Relaxed structures: ZrSnO4

Films of ZrSnO4 with (001) faces were cut to different thicknesses. Each has the bulk's composition, and bare surfaces. Indices refer to the conventional cell of the ordered crystal (C2/c). The in-plane lattice was held at the bulk's, and all atoms relaxed.

ZrSnO4 (C2/c), relaxed in HSE06:
{"group": "C2/c", "cell": {"a": 6.831, "b": 10.58, "c": 5.046, "beta": 131.58}, "sites": [["O", "8f", 0.1782, 0.2855, 0.1594], ["O", "8f", 0.2431, 0.0311, 0.2445], ["Sn", "4e", 0, 0.4021, 0.25], ["Zr", "4e", 0, 0.1368, 0.75]]}

ZrSnO4 (C2/c), relaxed in r2SCAN+rVV10:
{"group": "C2/c", "cell": {"a": 6.833, "b": 10.567, "c": 5.051, "beta": 131.53}, "sites": [["O", "8f", 0.1787, 0.2843, 0.1609], ["O", "8f", 0.2428, 0.0305, 0.245], ["Sn", "4e", 0, 0.4016, 0.25], ["Zr", "4e", 0, 0.1362, 0.75]]}

The (001) surface of ZrSnO4 (C2/c), 3.8 Å film, relaxed in HSE06:
12
Lattice="6.2966 -0.0113 0 -2.581 5.7434 0 0 0 15.5718" pbc="T T F"
O 0.413 0.878 6.754
O 0.188 4.911 6.754
O 4.644 2.169 6.878
O 2.254 3.609 6.878
Zr 4.739 0.017 7.255
Sn 0.3 2.895 7.342
Sn 1.591 0.023 8.229
Zr 3.449 2.889 8.317
O 3.544 0.738 8.694
O 3.353 5.04 8.694
O 1.478 2.039 8.818
O -0.878 3.75 8.818

The (001) surface of ZrSnO4 (C2/c), 3.8 Å film, relaxed in PBEsol:
12
Lattice="6.29 0.0004 0 -2.5675 5.7421 0 0 0 15.5718" pbc="T T F"
O 0.41 0.868 6.745
O 0.201 4.926 6.745
O 4.63 2.171 6.858
O 2.271 3.624 6.858
Zr 4.734 0.026 7.263
Sn 0.305 2.897 7.329
Sn 1.589 0.026 8.242
Zr 3.45 2.897 8.309
O 3.554 0.753 8.714
O 3.347 5.042 8.714
O 1.485 2.055 8.827
O -0.874 3.739 8.827

The (001) surface of ZrSnO4 (C2/c), 3.8 Å film, relaxed in r2SCAN:
12
Lattice="6.3128 -0.0138 0 -2.5898 5.7571 0 0 0 15.5718" pbc="T T F"
O 0.416 0.878 6.746
O 0.184 4.924 6.746
O 4.652 2.175 6.87
O 2.26 3.614 6.87
Zr 4.751 0.016 7.25
Sn 0.3 2.901 7.338
Sn 1.595 0.022 8.234
Zr 3.456 2.894 8.321
O 3.555 0.735 8.702
O 3.358 5.053 8.702
O 1.479 2.046 8.825
O -0.878 3.756 8.825

The (001) surface of ZrSnO4 (C2/c), 3.8 Å film, relaxed in r2SCAN+rVV10:
12
Lattice="6.2922 -0.0068 0 -2.575 5.7411 0 0 0 15.5718" pbc="T T F"
O 0.42 0.875 6.743
O 0.185 4.914 6.743
O 4.637 2.177 6.869
O 2.259 3.605 6.869
Zr 4.736 0.021 7.244
Sn 0.302 2.895 7.334
Sn 1.59 0.024 8.238
Zr 3.448 2.891 8.328
O 3.547 0.735 8.703
O 3.35 5.048 8.703
O 1.472 2.044 8.828
O -0.868 3.746 8.828

The (001) surface of ZrSnO4 (C2/c), 5.7 Å film, relaxed in HSE06:
18
Lattice="6.2966 -0.0113 0 -2.581 5.7434 0 0 0 17.4633" pbc="T T F"
O 0.473 4.644 6.27
O 0.674 0.677 6.765
Sn 0.533 2.738 6.859
O 2.526 3.494 7.019
Zr 2.034 5.699 7.032
O 4.894 2.075 7.053
O 3.252 0.711 8.463
Sn 1.311 0.223 8.732
Zr 3.526 2.857 8.732
O 3.061 5.255 8.702
O 1.147 2.303 8.761
O -0.923 3.995 9
O 4.798 1.927 10.41
Zr 0.322 3.059 10.431
O 2.536 3.51 10.444
Sn 2.413 5.638 10.605
O 0.637 0.618 10.699
O 0.649 4.915 11.193

The (001) surface of ZrSnO4 (C2/c), 5.7 Å film, relaxed in PBEsol:
18
Lattice="6.29 0.0004 0 -2.5675 5.7421 0 0 0 17.4633" pbc="T T F"
O 0.454 4.691 6.289
O 0.656 0.67 6.771
Sn 0.526 2.763 6.868
O 2.531 3.506 6.984
Zr 2.049 5.706 7.038
O 4.873 2.092 7.064
O 3.287 0.705 8.493
Sn 1.328 0.214 8.732
Zr 3.521 2.87 8.732
O 3.087 5.2 8.699
O 1.217 2.315 8.764
O -0.888 3.967 8.971
O 4.783 1.953 10.399
Zr 0.331 3.055 10.426
O 2.536 3.514 10.479
Sn 2.396 5.648 10.596
O 0.637 0.641 10.693
O 0.606 4.926 11.174

The (001) surface of ZrSnO4 (C2/c), 5.7 Å film, relaxed in r2SCAN:
18
Lattice="6.3128 -0.0138 0 -2.5898 5.7571 0 0 0 17.4633" pbc="T T F"
O 0.454 4.669 6.283
O 0.674 0.672 6.764
Sn 0.534 2.749 6.856
O 2.532 3.496 6.997
Zr 2.039 5.714 7.027
O 4.905 2.084 7.052
O 3.269 0.709 8.472
Sn 1.321 0.218 8.732
Zr 3.531 2.864 8.732
O 3.071 5.248 8.701
O 1.167 2.31 8.762
O -0.921 3.997 8.991
O 4.804 1.929 10.412
Zr 0.32 3.063 10.436
O 2.546 3.518 10.467
Sn 2.413 5.647 10.608
O 0.643 0.624 10.7
O 0.627 4.937 11.18

The (001) surface of ZrSnO4 (C2/c), 5.7 Å film, relaxed in r2SCAN+rVV10:
18
Lattice="6.2922 -0.0068 0 -2.575 5.7411 0 0 0 17.4633" pbc="T T F"
O 0.442 4.668 6.295
O 0.67 0.673 6.77
Sn 0.53 2.749 6.866
O 2.526 3.49 6.986
Zr 2.041 5.7 7.027
O 4.885 2.087 7.061
O 3.271 0.702 8.484
Sn 1.323 0.215 8.732
Zr 3.524 2.861 8.732
O 3.073 5.223 8.699
O 1.183 2.308 8.764
O -0.901 3.98 8.979
O 4.786 1.934 10.402
Zr 0.326 3.055 10.437
O 2.542 3.514 10.477
Sn 2.403 5.639 10.597
O 0.639 0.624 10.693
O 0.615 4.935 11.168

The (001) surface of ZrSnO4 (C2/c), 7.6 Å film, relaxed in HSE06:
24
Lattice="6.2966 -0.0113 0 -2.581 5.7434 0 0 0 19.3549" pbc="T T F"
O -0.171 5.196 6.736
O 4.316 2.396 6.825
O 0.088 1.096 6.86
O 1.921 3.898 6.866
Zr 4.308 0.305 7.21
Sn -0.096 3.198 7.232
Sn 1.183 0.306 8.374
Zr 3.074 3.167 8.365
O 3.054 1.08 8.589
O -1.339 4.047 8.688
O 2.787 5.389 8.834
O 0.96 2.503 8.851
O 0.996 0.447 10.521
O 2.823 3.332 10.504
O 5.121 1.788 10.667
O 0.729 4.755 10.766
Zr 0.708 2.668 10.99
Sn 2.599 5.529 10.981
Sn 3.878 2.637 12.123
Zr -0.526 5.53 12.144
O 1.861 1.937 12.489
O -0.534 3.439 12.53
O 3.695 4.739 12.495
O 3.953 0.639 12.619

The (001) surface of ZrSnO4 (C2/c), 7.6 Å film, relaxed in PBEsol:
24
Lattice="6.29 0.0004 0 -2.5675 5.7421 0 0 0 19.3549" pbc="T T F"
O -0.181 5.225 6.729
O 0.068 1.103 6.833
O 4.283 2.415 6.811
O 1.92 3.92 6.855
Zr 4.298 0.324 7.213
Sn -0.099 3.206 7.222
Sn 1.177 0.313 8.367
Zr 3.071 3.179 8.359
O 3.069 1.088 8.615
O -1.326 4.037 8.707
O 0.972 2.496 8.847
O 2.799 5.394 8.824
O 0.99 0.452 10.531
O 2.817 3.35 10.508
O 5.116 1.809 10.647
O 0.72 4.758 10.74
Zr 0.719 2.667 10.996
Sn 2.612 5.533 10.988
Sn 3.889 2.64 12.132
Zr -0.509 5.522 12.142
O 1.869 1.926 12.5
O -0.494 3.431 12.544
O 3.722 4.743 12.522
O 3.97 0.621 12.626

The (001) surface of ZrSnO4 (C2/c), 7.6 Å film, relaxed in r2SCAN:
24
Lattice="6.3128 -0.0138 0 -2.5898 5.7571 0 0 0 19.3549" pbc="T T F"
O -0.184 5.216 6.731
O 0.084 1.101 6.843
O 4.317 2.406 6.813
O 1.92 3.905 6.858
Zr 4.317 0.308 7.204
Sn -0.098 3.205 7.225
Sn 1.184 0.306 8.371
Zr 3.084 3.172 8.364
O 3.069 1.076 8.603
O -1.334 4.05 8.699
O 0.963 2.496 8.848
O 2.801 5.403 8.827
O 0.989 0.444 10.528
O 2.827 3.35 10.507
O 5.124 1.796 10.656
O 0.721 4.771 10.751
Zr 0.706 2.675 10.991
Sn 2.606 5.541 10.984
Sn 3.888 2.642 12.13
Zr -0.527 5.539 12.151
O 1.87 1.942 12.497
O -0.527 3.441 12.542
O 3.706 4.746 12.512
O 3.974 0.631 12.624

The (001) surface of ZrSnO4 (C2/c), 7.6 Å film, relaxed in r2SCAN+rVV10:
24
Lattice="6.2922 -0.0068 0 -2.575 5.7411 0 0 0 19.3549" pbc="T T F"
O -0.183 5.204 6.736
O 0.089 1.095 6.845
O 4.304 2.407 6.815
O 1.921 3.896 6.861
Zr 4.307 0.31 7.204
Sn -0.091 3.195 7.227
Sn 1.185 0.303 8.378
Zr 3.082 3.164 8.372
O 3.07 1.07 8.615
O -1.314 4.033 8.714
O 0.968 2.487 8.847
O 2.803 5.391 8.827
O 0.981 0.447 10.528
O 2.816 3.351 10.508
O 5.098 1.805 10.641
O 0.714 4.767 10.74
Zr 0.702 2.673 10.983
Sn 2.599 5.535 10.977
Sn 3.875 2.643 12.128
Zr -0.523 5.528 12.151
O 1.863 1.942 12.494
O -0.52 3.43 12.54
O 3.695 4.742 12.51
O 3.967 0.633 12.619
